Ba4WMn3O12 (Im-3m)

The starting structure is that of Sr4MoFe3O12 (Im-3m), with Fe replaced by Mn, Sr replaced by Ba, and Mo replaced by W.

Method
VASP relaxed the atoms and the lattice in PBE+U, with PBE PAW potentials (O, Mn_pv, Ba_sv_GW, W_sv), a 520 eV cutoff, Gaussian smearing of 0.05 eV, U = 3.9 eV on Mn d, U = 6.2 eV on W d and 4×4×4 k-points along the computed cell's own vectors. r2SCAN was run once at that geometry, with no U, from the same starting spins. The spins are collinear and spin–orbit coupling is left out, so no moment has an orbital part. An atom's moment is the part within a sphere round it, so the atoms' moments needn't add up to the cell's. In a test, such moments on V to Ni lay typically 0.2 to 0.4 μB from measured ordered moments. In a test, a search of spin orders like the one below ended with antiparallel spins for three in four known antiferromagnets, and with parallel ones for seven in eight ferromagnets.

Computing times, on virtual CPUs of a shared Intel Xeon server
Method | k-points | Work | Runs | Total CPU time
PBE+U (VASP) | 4×4×4 | 1 cell of 20 atoms, relaxed | 4 | 2.2 h
r2SCAN (VASP) | 4×4×4 | 1 cell of 20 atoms, fixed geometry | 1 | 37 min
A total includes any relaxation, mostly from another method's geometry, and further runs for band edges, spin states, other properties or references, whose cells and meshes can differ.

In a metal, r2SCAN tends to overstate moments. The PBE+U formation energy is against the pure elements, each relaxed by the same method but with no U on Mn or W. It includes the fitted corrections of Wang et al. (2021) that the Materials Project uses: −0.687 eV for each O, −1.668 eV for each Mn and −4.438 eV for each W. In a test on known compounds, such values lay typically 0.05 eV per atom from measured enthalpies, and over 0.18 in one case of ten. It doesn't show whether the crystal is stable against other compounds.

Structure
The crystal is cubic (Im-3m). Its 20-atom cell in JSON:
{"lattice_angstrom": [[-4.057, 4.057, 4.057], [4.057, -4.057, 4.057], [4.057, 4.057, -4.057]], "species": ["O", "O", "O", "O", "O", "O", "O", "O", "O", "O", "O", "O", "Mn", "Mn", "Mn", "Ba", "Ba", "Ba", "Ba", "W"], "fractional": [[0.2401, 0.2401, 0.0], [0.7599, 0.7599, 0.0], [0.75, 0.25, 0.5], [0.25, 0.75, 0.5], [0.5, 0.25, 0.75], [0.0, 0.7599, 0.7599], [0.0, 0.2401, 0.2401], [0.5, 0.75, 0.25], [0.25, 0.5, 0.75], [0.7599, 0.0, 0.7599], [0.75, 0.5, 0.25], [0.2401, 0.0, 0.2401], [0.5, 0.5, 0.0], [0.0, 0.5, 0.5], [0.5, 0.0, 0.5], [0.0, 0.0, 0.5], [0.5, 0.5, 0.5], [0.5, 0.0, 0.0], [0.0, 0.5, 0.0], [0.0, 0.0, 0.0]]}

Spin moments in μB, in the same order of atoms:
PBE+U: −0.04 −0.04 −0.10 −0.10 −0.10 −0.04 −0.04 −0.10 −0.10 −0.04 −0.10 −0.04 3.83 3.83 3.83 0.00 0.00 0.00 0.00 0.06
r2SCAN: −0.01 −0.01 0.00 0.00 0.00 −0.01 −0.01 0.00 0.00 −0.01 0.00 −0.01 3.57 3.57 3.57 0.00 0.00 0.00 0.00 0.05

Results
Net spin moment of the 20-atom cell: PBE+U gives 11.00 μB, r2SCAN gives 11.00 μB
Formation energy: PBE+U gives −2.594 eV/atom
Volume: PBE+U gives 13.35 Å³ per atom

In PBE+U the state given has parallel spins, and no gap or one of under 0.1 eV. Its spins started with sizes of 5 μB on Mn and 0.6 μB on W. The crystal was first relaxed from a start with parallel spins, and one other pattern of signs was then tried at that geometry. The first state is the one given. The other had antiparallel spins that don't cancel, with a net moment of 3.45 μB for this cell, and lay 104 meV per atom of Mn above it. An order that wasn't tried may lie lower. The relaxation kept the symmetry of the atoms and their starting spins. Any distortions of under 0.02 Å were then averaged out.